Relaxed structures: SrRh4Si3

One point defect at a time was put into SrRh4Si3: Si vacancy (8-fold site); Rh vacancy; Si-on-Rh antisite. The perfect cell has 32 atoms. Its lattice was held, and the atoms relaxed.

SrRh4Si3 (P4/mmm), relaxed in r2SCAN:
{"group": "P4/mmm", "cell": {"a": 4.051, "c": 8.092}, "sites": [["Rh", "4i", 0, 0.5, 0.3268], ["Si", "1b", 0, 0, 0.5], ["Si", "2h", 0.5, 0.5, 0.1833], ["Sr", "1a", 0, 0, 0]]}

SrRh4Si3 (P4/mmm), relaxed in PBEsol:
{"group": "P4/mmm", "cell": {"a": 4.029, "c": 7.968}, "sites": [["Rh", "4i", 0, 0.5, 0.3247], ["Si", "1b", 0, 0, 0.5], ["Si", "2h", 0.5, 0.5, 0.1755], ["Sr", "1a", 0, 0, 0]]}

A neutral Si vacancy (8-fold site) in SrRh4Si3 (P4/mmm), 32-atom cell, relaxed in r2SCAN:
{"group": "I4/mmm", "cell": {"a": 8.102, "c": 16.184}, "sites": [["Rh", "16n", 0, 0.2492, 0.4141], ["Rh", "16n", 0, 0.2502, 0.0858], ["Si", "2b", 0, 0, 0.5], ["Si", "4c", 0, 0.5, 0], ["Si", "16m", 0.2486, 0.2486, 0.1548], ["Sr", "4d", 0, 0.5, 0.25], ["Sr", "4e", 0, 0, 0.2492]]}

A neutral Si vacancy (8-fold site) in SrRh4Si3 (P4/mmm), 32-atom cell, relaxed in PBEsol:
{"group": "I4/mmm", "cell": {"a": 8.058, "c": 15.936}, "sites": [["Rh", "16n", 0, 0.249, 0.0866], ["Rh", "16n", 0, 0.2494, 0.4129], ["Si", "2b", 0, 0, 0.5], ["Si", "4c", 0, 0.5, 0], ["Si", "16m", 0.2486, 0.2486, 0.1589], ["Sr", "4d", 0, 0.5, 0.25], ["Sr", "4e", 0, 0, 0.2493]]}

A neutral Rh vacancy in SrRh4Si3 (P4/mmm), 32-atom cell, relaxed in r2SCAN:
{"group": "Imm2", "cell": {"a": 8.102, "b": 8.102, "c": 16.184}, "sites": [["Rh", "2a", 0, 0, 0.0872], ["Rh", "2a", 0, 0, 0.5772], ["Rh", "2a", 0, 0, 0.914], ["Rh", "2b", 0, 0.5, 0.0893], ["Rh", "2b", 0, 0.5, 0.4141], ["Rh", "2b", 0, 0.5, 0.5851], ["Rh", "2b", 0, 0.5, 0.9133], ["Rh", "8e", 0.2475, 0.2467, 0.414], ["Rh", "8e", 0.2489, 0.2504, 0.0864], ["Si", "4c", 0.2417, 0.5, 0.0013], ["Si", "4c", 0.2487, 0, 0.0007], ["Si", "4d", 0, 0.2482, 0.6546], ["Si", "4d", 0, 0.2484, 0.16], ["Si", "4d", 0, 0.2494, 0.8422], ["Si", "4d", 0, 0.2528, 0.3437], ["Sr", "4c", 0.2477, 0, 0.7496], ["Sr", "4c", 0.2485, 0.5, 0.7508]]}

A neutral Rh vacancy in SrRh4Si3 (P4/mmm), 32-atom cell, relaxed in PBEsol:
{"group": "Imm2", "cell": {"a": 8.058, "b": 8.058, "c": 15.936}, "sites": [["Rh", "2a", 0, 0, 0.0897], ["Rh", "2a", 0, 0, 0.4132], ["Rh", "2a", 0, 0, 0.5865], ["Rh", "2a", 0, 0, 0.9121], ["Rh", "2b", 0, 0.5, 0.0879], ["Rh", "2b", 0, 0.5, 0.5793], ["Rh", "2b", 0, 0.5, 0.9126], ["Rh", "8e", 0.248, 0.2529, 0.4129], ["Rh", "8e", 0.2491, 0.2494, 0.0875], ["Si", "4c", 0.2437, 0, 0.0008], ["Si", "4c", 0.2489, 0.5, 0.0006], ["Si", "4d", 0, 0.2478, 0.3402], ["Si", "4d", 0, 0.2506, 0.838], ["Si", "4d", 0, 0.2514, 0.1633], ["Si", "4d", 0, 0.2514, 0.659], ["Sr", "4c", 0.2483, 0.5, 0.7496], ["Sr", "4c", 0.2491, 0, 0.7508]]}

A neutral Si-on-Rh antisite in SrRh4Si3 (P4/mmm), 32-atom cell, relaxed in r2SCAN:
32
Lattice="0 8.1019 0 -8.1019 0 0 4.051 4.051 8.0921" pbc="T T T"
Si -6 2.025 1.283
Si -2.102 2.025 1.283
Si -6.076 6.076 1.578
Si -2.026 6.076 1.578
Rh -4.051 2.025 2.586
Rh -6.149 3.962 2.638
Rh -1.953 3.962 2.638
Rh -6.149 8.19 2.638
Rh -1.953 8.19 2.638
Si 0 2.025 2.682
Rh -4.051 6.076 2.716
Rh 0 6.076 2.703
Si -4.051 4.047 4.045
Si -4.051 8.106 4.045
Si 0 4.201 4.156
Si 0 7.952 4.156
Rh 0 10.127 5.19
Rh -4.051 10.127 5.373
Rh -2.032 4.088 5.452
Rh 2.032 4.088 5.452
Rh -4.051 6.076 5.511
Rh -2.032 8.065 5.452
Rh 2.032 8.065 5.452
Rh 0 6.076 5.609
Si -2.012 10.127 6.489
Si 2.012 10.127 6.489
Si -2.06 6.076 6.752
Si 2.06 6.076 6.752
Sr -4.051 8.179 8.075
Sr 0 8.193 8.087
Sr -4.051 12.076 8.075
Sr 0 12.061 8.087

A neutral Si-on-Rh antisite in SrRh4Si3 (P4/mmm), 32-atom cell, relaxed in PBEsol:
32
Lattice="0 8.0583 0 -8.0583 0 0 4.0292 4.0292 7.9679" pbc="T T T"
Si -5.969 2.015 1.254
Si -2.089 2.015 1.254
Si -6.042 6.044 1.464
Si -2.016 6.044 1.464
Rh -4.029 2.015 2.556
Si 0 2.015 2.649
Rh -6.11 3.953 2.586
Rh -1.949 3.953 2.586
Rh -4.029 6.044 2.636
Rh 0 6.044 2.623
Rh -6.11 8.134 2.586
Rh -1.949 8.134 2.586
Si -4.029 4.027 3.982
Si -4.029 8.06 3.982
Si 0 4.175 4.084
Si 0 7.913 4.084
Rh 0 10.073 5.151
Rh -4.029 10.073 5.328
Rh -2.021 4.055 5.383
Rh 2.021 4.055 5.383
Rh -4.029 6.044 5.413
Rh -2.021 8.032 5.383
Rh 2.021 8.032 5.383
Rh 0 6.044 5.518
Si -2.002 10.073 6.48
Si 2.002 10.073 6.48
Si -2.049 6.044 6.659
Si 2.049 6.044 6.659
Sr -4.029 8.112 7.952
Sr 0 8.129 7.964
Sr -4.029 12.034 7.952
Sr 0 12.017 7.964
